Relaxed structures: Si3N4

Shear strain was applied to Si3N4 between [0001] and [1-100]. The strain is the decrease of the right angle between them, in hundredths of a radian. Only the atoms relaxed in the strained cells.

Si3N4 (P63/m), +1.12% shear strain between [0001] and [1-100], relaxed in r2SCAN (our DFT code):
{"group": "P-1", "cell": {"a": 2.906, "b": 7.606, "c": 7.606, "alpha": 120.0, "beta": 90.56, "gamma": 90.0}, "sites": [["N", "2i", 0.2473, 0.3303, 0.0313], ["N", "2i", 0.2484, 0.7009, 0.6697], ["N", "2i", 0.25, 0.3333, 0.6667], ["N", "2i", 0.2543, 0.9688, 0.299], ["Si", "2i", 0.2471, 0.1754, 0.7694], ["Si", "2i", 0.2497, 0.5939, 0.8246], ["Si", "2i", 0.2533, 0.2306, 0.406]]}

Si3N4 (P63/m), +1.12% shear strain between [0001] and [1-100], relaxed in PBEsol (our DFT code):
{"group": "P-1", "cell": {"a": 2.91, "b": 7.625, "c": 7.625, "alpha": 120.0, "beta": 90.56, "gamma": 90.0}, "sites": [["N", "2i", 0.2472, 0.33, 0.0296], ["N", "2i", 0.2484, 0.6996, 0.67], ["N", "2i", 0.25, 0.3333, 0.6667], ["N", "2i", 0.2544, 0.9704, 0.3003], ["Si", "2i", 0.247, 0.1739, 0.7676], ["Si", "2i", 0.2496, 0.5936, 0.826], ["Si", "2i", 0.2534, 0.2324, 0.4064]]}

Si3N4 (P63/m), +1.12% shear strain between [0001] and [1-100], relaxed in LDA (SIESTA):
{"group": "P-1", "cell": {"a": 2.895, "b": 7.591, "c": 7.591, "alpha": 120.0, "beta": 90.56, "gamma": 90.0}, "sites": [["N", "2i", 0.2472, 0.3301, 0.0285], ["N", "2i", 0.2483, 0.6984, 0.6699], ["N", "2i", 0.25, 0.3333, 0.6667], ["N", "2i", 0.2545, 0.9715, 0.3015], ["Si", "2i", 0.2469, 0.1729, 0.7665], ["Si", "2i", 0.2497, 0.5935, 0.827], ["Si", "2i", 0.2535, 0.2335, 0.4064]]}

Si3N4 (P63/m), +2.25% shear strain between [0001] and [1-100], relaxed in r2SCAN (our DFT code):
{"group": "P-1", "cell": {"a": 2.906, "b": 7.606, "c": 7.606, "alpha": 120.0, "beta": 91.12, "gamma": 90.0}, "sites": [["N", "2i", 0.2445, 0.3304, 0.0313], ["N", "2i", 0.2468, 0.7009, 0.6697], ["N", "2i", 0.25, 0.3332, 0.6666], ["N", "2i", 0.2587, 0.9688, 0.299], ["Si", "2i", 0.2441, 0.1754, 0.7694], ["Si", "2i", 0.2493, 0.5939, 0.8245], ["Si", "2i", 0.2566, 0.2306, 0.4061]]}

Si3N4 (P63/m), +2.25% shear strain between [0001] and [1-100], relaxed in PBEsol (our DFT code):
{"group": "P-1", "cell": {"a": 2.911, "b": 7.625, "c": 7.625, "alpha": 120.0, "beta": 91.12, "gamma": 90.0}, "sites": [["N", "2i", 0.2444, 0.3301, 0.0296], ["N", "2i", 0.2467, 0.6996, 0.67], ["N", "2i", 0.25, 0.3332, 0.6666], ["N", "2i", 0.2589, 0.9704, 0.3003], ["Si", "2i", 0.2439, 0.1739, 0.7676], ["Si", "2i", 0.2492, 0.5935, 0.826], ["Si", "2i", 0.2568, 0.2325, 0.4064]]}

Si3N4 (P63/m), +2.25% shear strain between [0001] and [1-100], relaxed in LDA (SIESTA):
{"group": "P-1", "cell": {"a": 2.895, "b": 7.591, "c": 7.591, "alpha": 120.0, "beta": 91.12, "gamma": 90.0}, "sites": [["N", "2i", 0.2443, 0.3302, 0.0286], ["N", "2i", 0.2466, 0.6984, 0.6699], ["N", "2i", 0.25, 0.3332, 0.6666], ["N", "2i", 0.2591, 0.9715, 0.3014], ["Si", "2i", 0.2437, 0.1729, 0.7666], ["Si", "2i", 0.2493, 0.5935, 0.827], ["Si", "2i", 0.2569, 0.2335, 0.4064]]}

Si3N4 (P63/m), +3.38% shear strain between [0001] and [1-100], relaxed in r2SCAN (our DFT code):
{"group": "P-1", "cell": {"a": 2.906, "b": 7.606, "c": 7.606, "alpha": 120.0, "beta": 91.68, "gamma": 90.0}, "sites": [["N", "2i", 0.2418, 0.3305, 0.0313], ["N", "2i", 0.2452, 0.7008, 0.6697], ["N", "2i", 0.2499, 0.333, 0.6666], ["N", "2i", 0.263, 0.9689, 0.2988], ["Si", "2i", 0.2411, 0.1753, 0.7695], ["Si", "2i", 0.249, 0.5937, 0.8245], ["Si", "2i", 0.2599, 0.2307, 0.4061]]}

Si3N4 (P63/m), +3.38% shear strain between [0001] and [1-100], relaxed in PBEsol (our DFT code):
{"group": "P-1", "cell": {"a": 2.911, "b": 7.625, "c": 7.626, "alpha": 120.0, "beta": 91.68, "gamma": 90.0}, "sites": [["N", "2i", 0.2417, 0.3302, 0.0297], ["N", "2i", 0.245, 0.6995, 0.67], ["N", "2i", 0.2499, 0.333, 0.6666], ["N", "2i", 0.2634, 0.9705, 0.3001], ["Si", "2i", 0.2408, 0.1739, 0.7677], ["Si", "2i", 0.2488, 0.5934, 0.8259], ["Si", "2i", 0.2603, 0.2325, 0.4064]]}

Si3N4 (P63/m), +3.38% shear strain between [0001] and [1-100], relaxed in LDA (SIESTA):
{"group": "P-1", "cell": {"a": 2.895, "b": 7.591, "c": 7.592, "alpha": 120.0, "beta": 91.68, "gamma": 90.0}, "sites": [["N", "2i", 0.2415, 0.3304, 0.0286], ["N", "2i", 0.2449, 0.6983, 0.6699], ["N", "2i", 0.2499, 0.333, 0.6665], ["N", "2i", 0.2637, 0.9716, 0.3013], ["Si", "2i", 0.2406, 0.1729, 0.7667], ["Si", "2i", 0.249, 0.5933, 0.8269], ["Si", "2i", 0.2604, 0.2335, 0.4064]]}
